Relaxed structures: Sn4SiGe3

One point defect at a time was put into Sn4SiGe3: Si vacancy; Li interstitial. The perfect cell has 32 atoms. Its lattice was held, and the atoms relaxed.

Sn4SiGe3 (P3m1), relaxed in PBEsol (VASP):
{"group": "P3m1", "cell": {"a": 4.274, "c": 14.216}, "sites": [["Ge", "1b", "1/3", "2/3", 0.6542], ["Ge", "1b", "1/3", "2/3", 0.8296], ["Ge", "1c", "2/3", "1/3", 0.1561], ["Si", "1a", 0, 0, 0.6072], ["Sn", "1a", 0, 0, 0.0918], ["Sn", "1a", 0, 0, 0.426], ["Sn", "1a", 0, 0, 0.8935], ["Sn", "1c", "2/3", "1/3", 0.3416]]}

A neutral Si vacancy in Sn4SiGe3 (P3m1), 32-atom cell, relaxed in PBEsol (VASP):
{"group": "P3m1", "cell": {"a": 8.548, "c": 14.216}, "sites": [["Ge", "1b", "1/3", "2/3", 0.8445], ["Ge", "1c", "2/3", "1/3", 0.1745], ["Ge", "1c", "2/3", "1/3", 0.3512], ["Ge", "3d", 0.1675, 0.3349, 0.18], ["Ge", "3d", 0.1706, 0.3412, 0.358], ["Ge", "3d", 0.3266, 0.1633, 0.8409], ["Si", "3d", 0.003, 0.5015, 0.4024], ["Sn", "1a", 0, 0, 0.1169], ["Sn", "1a", 0, 0, 0.4384], ["Sn", "1a", 0, 0, 0.9175], ["Sn", "1b", "1/3", "2/3", 0.6583], ["Sn", "3d", 0.001, 0.5005, 0.1095], ["Sn", "3d", 0.2522, 0.1261, 0.6519], ["Sn", "3d", 0.5015, 0.003, 0.9071], ["Sn", "3d", 0.5116, 0.0231, 0.5857]]}

A neutral Li interstitial in Sn4SiGe3 (P3m1), 32-atom cell, relaxed in PBEsol (VASP):
{"group": "P3m1", "cell": {"a": 8.548, "c": 14.216}, "sites": [["Ge", "1a", 0, 0, 0.1722], ["Ge", "1a", 0, 0, 0.3476], ["Ge", "1c", "2/3", "1/3", 0.8423], ["Ge", "3d", 0.1688, 0.3375, 0.8435], ["Ge", "3d", 0.5013, 0.0026, 0.3466], ["Ge", "3d", 0.5015, 0.0029, 0.1712], ["Li", "1a", 0, 0, 0.7593], ["Si", "1b", "1/3", "2/3", 0.3853], ["Si", "3d", 0.3331, 0.1665, 0.392], ["Sn", "1b", "1/3", "2/3", 0.1123], ["Sn", "1b", "1/3", "2/3", 0.566], ["Sn", "1b", "1/3", "2/3", 0.9137], ["Sn", "1c", "2/3", "1/3", 0.6571], ["Sn", "3d", 0.1703, 0.3407, 0.6551], ["Sn", "3d", 0.3318, 0.1659, 0.1074], ["Sn", "3d", 0.3336, 0.1668, 0.5737], ["Sn", "3d", 0.3352, 0.1676, 0.9089]]}
